Mg2VO3 (P-3m1)

The starting structure is a calculated one from the Open Quantum Materials Database.

The geometry is from r2SCAN (VASP, 520 eV cutoff) under symmetry constraints. Single-point runs followed with RPA@r2SCAN (VASP). Values from PBEsol (Quantum ESPRESSO) and the machine-learned potential PET-OMat-S follow a separate relaxation.

Computing times, on virtual CPUs of a shared Intel Xeon server
Method | k-points | One run
r2SCAN (VASP) | 14×14×5 | not given
r2SCAN (GPAW) | 14×14×5 | 2.1 min on 8 CPUs
PBEsol (Quantum ESPRESSO) | 14×14×5 | not given
MN15-L (VASP) | 14×14×5 | not given
rSCAN (VASP) | 14×14×5 | not given
RPA@r2SCAN (VASP) | n/a | not given
PET-OMat-S | n/a | under 1 s on 1 CPU
One run is the wall time to compute the 6-atom cell from scratch, at fixed geometry with those k-points, plus any analysis of its bands, orbitals and charges, which differs between methods. The RPA's time for a cell covers about twenty starts of its program, on the primitive cell and several k-meshes, which count as one run.

The RPA's numerical error is about 5 meV per atom in a crystal with a clear gap and 15 in one without, or at times three times that, so it doesn't resolve smaller differences. The density of states is a broadened average over interpolated bands, and can be 20% or more from the value at the Fermi level itself. A review of the runs doubts the density of states, band gap, formation energy and volume per atom from r2SCAN (VASP), rSCAN (VASP), MN15-L (VASP) and RPA@r2SCAN (VASP), as a missing or small moment may come from starting with too little spin, or none.

{"space_group": "P-3m1 (No. 164)", "abc_angstrom": [2.874, 2.874, 7.577], "angles": [90, 90, 120], "sites": [["O", "1b", 0, 0, 0.5], ["O", "2d", 0.6667, 0.3333, 0.1814], ["Mg", "2d", 0.3333, 0.6667, 0.3384], ["V", "1a", 0, 0, 0]]}

Formation energy (eV/atom): r2SCAN gives −2.602, PBEsol gives −2.382, RPA@r2SCAN gives −2.617
Volume per atom (Å³): r2SCAN gives 9.03, PBEsol gives 9.00, PET-OMat-S gives 10.10
Bulk modulus (GPa): PET-OMat-S gives 147
Density of states at E_F (states/eV per atom): r2SCAN gives 0.29, PBEsol gives 0.29

It has no band gap in r2SCAN, and the states at the Fermi level are mainly V d. PBEsol+DMFT in the program w2dynamics has no result, as its moments came out too far above those with which the cell was relaxed.

At 0 K, PET-OMat-S finds no imaginary vibration in a supercell of 24 atoms.